Relaxed structures: RuO2

In RuO2, every Ru atom was replaced by Ge, Os or Ir. Each began in the structure of RuO2, and the atoms and the lattice relaxed within its symmetry.

GeO2 (P42/mnm), held on the lattice of RuO2, relaxed in PBEsol (VASP):
{"group": "P4_2/mnm", "cell": {"a": 4.466, "c": 3.094}, "sites": [["Ge", "2a", 0, 0, 0], ["O", "4f", 0.1933, 0.8067, 0.5]]}

GeO2 (P42/mnm), held on the lattice of RuO2, relaxed in PBE (ABINIT):
{"group": "P4_2/mnm", "cell": {"a": 4.523, "c": 3.119}, "sites": [["Ge", "2a", 0, 0, 0], ["O", "4f", 0.1927, 0.8073, 0.5]]}
